Relaxed structures: Ga5P2AsSb2

One point defect at a time was put into Ga5P2AsSb2: P vacancy (site 1 of 2); As-on-Sb antisite (site 1 of 2); Ga-on-Sb antisite (site 2 of 2). The perfect cell has 30 atoms. Its lattice was held, and the atoms relaxed.

A neutral P vacancy (site 1 of 2) in Ga5P2AsSb2 (Cm), 30-atom cell, relaxed in PBEsol (VASP):
29
Lattice="6.7317 -6.1043 -0.003 6.7317 6.1043 -0.003 -4.8997 0 8.6515" pbc="T T T"
P 9.147 2.026 0.447
P 9.126 -2.035 0.539
P 2.415 0.009 0.45
Ga 2.852 -2.035 1.639
Ga 9.646 0.018 1.759
Sb 12.301 -0.015 1.839
Ga 2.915 2.017 1.762
Sb 5.569 2.05 1.842
Sb 5.463 -2.035 2.055
Ga 6.29 -4.107 3.405
Ga 6.29 0.038 3.405
Ga 6.087 4.07 3.416
As 1.769 -2.035 3.853
As 8.625 -0.163 4.047
As 1.893 2.198 4.05
Ga 2.271 -4.084 5.133
Ga 2.271 0.015 5.133
Sb 4.91 -4.174 5.66
Sb 4.91 0.105 5.66
Sb 4.838 4.07 5.755
Ga 2.176 4.07 6.167
Ga 5.189 -2.035 7.067
Ga -1.041 -0.036 7.21
Ga 5.69 2.071 7.207
P 1.322 -4.031 7.298
P 1.322 -0.039 7.298
Ga 8.757 -0.078 8.132
Ga 2.025 2.113 8.135
Ga 1.94 -2.035 8.472

A neutral As-on-Sb antisite (site 1 of 2) in Ga5P2AsSb2 (Cm), 30-atom cell, relaxed in PBEsol (VASP):
30
Lattice="6.7317 -6.1043 -0.003 6.7317 6.1043 -0.003 -4.8997 0 8.6515" pbc="T T T"
P 9.14 -2.021 0.418
P 9.14 2.021 0.418
P 2.433 0 0.452
Ga 2.908 -2.052 1.652
Ga 9.577 0 1.667
Ga 2.908 2.052 1.652
Sb 12.201 0 2.015
Sb 5.502 -2.025 2.074
Sb 5.502 2.025 2.074
Ga 6.189 -4.094 3.476
Ga 6.189 4.094 3.476
Ga 6.086 0 3.602
As 1.86 -2.023 3.89
As 8.508 0 3.904
As 1.86 2.023 3.89
Ga 2.315 -4.071 5.203
Ga 2.449 0 5.218
Ga 2.315 4.071 5.203
Sb 4.895 -4.055 5.738
Sb 4.895 4.055 5.738
As 4.894 0 5.761
Ga 5.59 -1.946 7.097
Ga 5.59 1.946 7.097
Ga -1.084 0 7.162
P 1.249 -4.081 7.322
P 1.305 0 7.311
P 1.249 4.081 7.322
Ga -4.762 0 8.436
Ga 1.941 -2.032 8.451
Ga 1.941 2.032 8.451

A neutral Ga-on-Sb antisite (site 2 of 2) in Ga5P2AsSb2 (Cm), 30-atom cell, spin-polarized, relaxed in PBEsol (VASP):
30
Lattice="6.7317 -6.1043 -0.003 6.7317 6.1043 -0.003 -4.8997 0 8.6515" pbc="T T T"
P 9.135 -2.033 0.456
P 2.403 -0.002 0.459
P 9.136 2.035 0.456
Ga 2.892 -2.036 1.659
Ga 9.624 0.002 1.656
Ga 3.031 2.035 1.656
Ga 5.437 2.035 1.924
Sb 5.499 -1.946 2.051
Sb 5.499 6.016 2.051
Ga 6.172 0.215 3.45
Ga 6.172 3.855 3.45
Ga 6.168 -4.07 3.473
As 1.821 -2.044 3.892
As 8.553 0.009 3.889
As 1.831 2.035 3.854
Ga 2.326 -4.07 5.211
Ga 2.299 0.016 5.2
Ga 2.299 4.053 5.2
Sb 4.904 -4.07 5.75
Sb 4.891 0.005 5.716
Sb 4.891 4.064 5.716
Ga 5.64 -2.027 7.189
Ga -1.092 -0.008 7.192
Ga 5.613 2.035 7.18
P 1.267 -4.07 7.339
P 1.279 0.013 7.338
P 1.279 4.057 7.338
Ga 1.955 -2.025 8.436
Ga 1.955 6.095 8.436
Ga 1.905 2.035 8.559
